Crystal record: HfCu4ZnAl2 (P4/mmm)

This crystal was modelled from TiCu4ZnAl2 (P4/mmm) by replacing Ti by Hf.

Method
Structure relaxed by r2SCAN in our DFT code. Relaxed separately: the hybrid HSE06 (our DFT code), PBEsol (our DFT code) and the machine-learned potential MACE-MPA-0.

Computing times, on virtual CPUs of a shared AMD EPYC server
Method | k-points | One run
r2SCAN (our DFT code) | 9×9×6 | 59 s on 1 CPU
r2SCAN (GPAW) | 9×9×6 | not given
PBEsol (our DFT code) | 9×9×6 | 41 s on 1 CPU
r2SCAN+SOC (our DFT code) | 9×9×6 | 58 s on 2 CPUs
HSE06 (our DFT code) | 7×7×5 | 43 s on 4 CPUs
MACE-MPA-0 | n/a | under 1 s on 1 CPU
One run is the wall time to compute the 8-atom cell from scratch, at fixed geometry with those k-points, plus any analysis of its bands, orbitals and charges, which differs between methods.

HSE06 tends to make a metal's bands too wide and its moments too large, so a GGA is often nearer to measurement. The density of states is a broadened average over interpolated bands, and can be 20% or more from the value at the Fermi level itself.

Structure
The crystal is tetragonal (P4/mmm). Its primitive cell in fractional coordinates:
a, b, c = 4.104, 4.104, 6.571 Å; α, β, γ = 90°, 90°, 90°
Al 0 0 0.5
Al 0.5 0.5 0
Hf 0 0 0
Cu 0 0.5 0.2709
Cu 0 0.5 0.7291
Cu 0.5 0 0.2709
Cu 0.5 0 0.7291
Zn 0.5 0.5 0.5

Properties
Property | r2SCAN | HSE06 | PBEsol | MACE-MPA-0
Formation energy (eV/atom) | −0.222 | −0.213 | −0.217 | −0.218
Volume per atom (Å³) | 13.83 | 14.25 | 13.69 | 14.21
Bulk modulus (GPa) | n/a | n/a | 136 | 130
Density of states at E_F (states/eV per atom) | 0.30 | 0.24 | 0.31 | n/a
Shear modulus (GPa) | n/a | n/a | 61 | 50
Debye temperature from elasticity (K) | n/a | n/a | 374 | 344
Highest phonon at Γ (cm⁻¹) | n/a | 291 | 300 | 276

It has no band gap in r2SCAN. It has none in HSE06 either.

Stability
At 0 K, PBEsol finds an imaginary vibration in a supercell of 144 atoms, which may only come from too few k-points, though HSE06 finds no imaginary vibration at the zone centre.